Magnetic moments of Zr9Mo4Ni (P63/mmc)

The starting structure is Materials Project mp-1193397.

Method
VASP relaxed the atoms and the lattice in PBE, with PBE PAW potentials (Ni_pv, Zr_sv, Mo_pv), a 520 eV cutoff, Gaussian smearing of 0.1 eV and 4×4×3 k-points along the computed cell's own vectors. The spins are collinear and spin–orbit coupling is left out, so no moment has an orbital part. An atom's moment is the part within a sphere round it, so the atoms' moments needn't add up to the cell's.

Computing times, on virtual CPUs of a shared server
Method | k-points | Work | Runs | Total CPU time
PBE (VASP) | 4×4×3 | 1 cell of 28 atoms, relaxed | 3 | 4.3 h
A total includes any relaxation, mostly from another method's geometry, and further runs for band edges, spin states, other properties or references, whose cells and meshes can differ.

The PBE formation energy is against the pure elements, each relaxed by the same method, and has no fitted corrections. In a test on known compounds, such values lay typically 0.05 eV per atom from measured enthalpies, and over 0.18 in one case of ten. It doesn't show whether the crystal is stable against other compounds.

Results
Net spin moment of the 28-atom cell: PBE gives 0.00 μB
Formation energy: PBE gives −0.143 eV/atom
Volume: PBE gives 20.24 Å³ per atom

In PBE the state given has no atom with a moment of 0.1 μB or more, and no gap or one of under 0.1 eV. Its spins started with sizes of 1.5 μB on Ni. The crystal was first relaxed from a start with parallel spins, and one other pattern of signs was then tried at that geometry. That ended with much the same moments as the first. An order that wasn't tried may lie lower. The relaxation kept the symmetry of the atoms and their starting spins. Any distortions of under 0.02 Å were then averaged out.

Structure
The crystal is hexagonal, P63/mmc (No. 194), with a = 8.797 Å, c = 8.454 Å. These and the sites are of the conventional cell, and the computed one has 28 atoms.

Element | Site | Position | Spin moment in PBE (μB)
Ni | 2c | 1/3, 2/3, 1/4 | 0.00
Zr | 12k | 0.1993, 0.3985, 0.0563 | 0.00
Zr | 6h | 0.5424, 0.0849, 1/4 | 0.00
Mo | 6h | 0.2204, 0.1102, 1/4 | 0.00
Mo | 2a | 0, 0, 0 | 0.00